Relaxed structures: ScZnAlO4

In ScZnAlO4, one Zn atom in 4 was replaced by Cu, Ga or Ag. All runs used one cell of 28 atoms, in which the atoms and the lattice relaxed.

Cu substituting for Zn in ScZnAlO4 (R3m), 1 in 4, spin-polarized, relaxed in PBEsol (VASP):
{"group": "R3m", "cell": {"a": 6.432, "c": 25.264}, "sites": [["Al", "3a", 0, 0, 0.2856], ["Al", "9b", 0.1668, 0.3336, 0.6192], ["Cu", "3a", 0, 0, 0.7201], ["O", "3a", 0, 0, 0.2116], ["O", "3a", 0, 0, 0.3604], ["O", "3a", 0, 0, 0.6193], ["O", "3a", 0, 0, 0.7978], ["O", "9b", 0.0012, 0.5006, 0.2118], ["O", "9b", 0.1667, 0.3334, 0.131], ["O", "9b", 0.1667, 0.3335, 0.9515], ["O", "9b", 0.1678, 0.3356, 0.694], ["Sc", "3a", 0, 0, 0.505], ["Sc", "9b", 0.0005, 0.5002, 0.5052], ["Zn", "9b", 0.167, 0.3339, 0.054]]}

Ga substituting for Zn in ScZnAlO4 (R3m), 1 in 4, relaxed in PBEsol (VASP):
{"group": "R3m", "cell": {"a": 6.444, "c": 25.439}, "sites": [["Al", "3a", 0, 0, 0.2866], ["Al", "9b", 0.1669, 0.3339, 0.618], ["Ga", "3a", 0, 0, 0.7198], ["O", "3a", 0, 0, 0.2127], ["O", "3a", 0, 0, 0.3606], ["O", "3a", 0, 0, 0.6173], ["O", "3a", 0, 0, 0.7943], ["O", "9b", 0.0006, 0.5003, 0.7985], ["O", "9b", 0.0019, 0.501, 0.6188], ["O", "9b", 0.012, 0.506, 0.361], ["O", "9b", 0.1678, 0.3357, 0.5446], ["Sc", "3a", 0, 0, 0.5052], ["Sc", "9b", 0.1681, 0.3362, 0.8389], ["Zn", "9b", 0.1672, 0.3344, 0.0546]]}

Ag substituting for Zn in ScZnAlO4 (R3m), 1 in 4, spin-polarized, relaxed in PBEsol (VASP):
{"group": "R3m", "cell": {"a": 6.512, "c": 25.174}, "sites": [["Ag", "3a", 0, 0, 0.7184], ["Al", "3a", 0, 0, 0.285], ["Al", "9b", 0.1694, 0.3389, 0.619], ["O", "3a", 0, 0, 0.2107], ["O", "3a", 0, 0, 0.3598], ["O", "3a", 0, 0, 0.6261], ["O", "3a", 0, 0, 0.8022], ["O", "9b", 0.003, 0.5015, 0.7985], ["O", "9b", 0.0132, 0.5066, 0.2123], ["O", "9b", 0.1685, 0.3369, 0.9474], ["O", "9b", 0.1849, 0.3698, 0.6915], ["Sc", "3a", 0, 0, 0.5015], ["Sc", "9b", 0.1673, 0.3347, 0.8417], ["Zn", "9b", 0.1677, 0.3353, 0.0549]]}
